Relaxed structures: BaBrI

Hydrostatic pressure was applied to BaBrI. The atoms and the lattice relaxed at each pressure.

BaBrI (F-43m), at 2 GPa, relaxed in PBEsol (GPAW):
{"group": "F-43m", "cell": {"a": 7.747}, "sites": [["Ba", "4a", 0, 0, 0], ["Br", "4d", 0.25, 0.25, 0.75], ["I", "4c", 0.25, 0.25, 0.25]]}

BaBrI (F-43m), at 4 GPa, relaxed in PBEsol (GPAW):
{"group": "F-43m", "cell": {"a": 7.61}, "sites": [["Ba", "4a", 0, 0, 0], ["Br", "4d", 0.25, 0.25, 0.75], ["I", "4c", 0.25, 0.25, 0.25]]}

BaBrI (F-43m), at 8 GPa, relaxed in PBEsol (GPAW):
{"group": "F-43m", "cell": {"a": 7.407}, "sites": [["Ba", "4a", 0, 0, 0], ["Br", "4d", 0.25, 0.25, 0.75], ["I", "4c", 0.25, 0.25, 0.25]]}
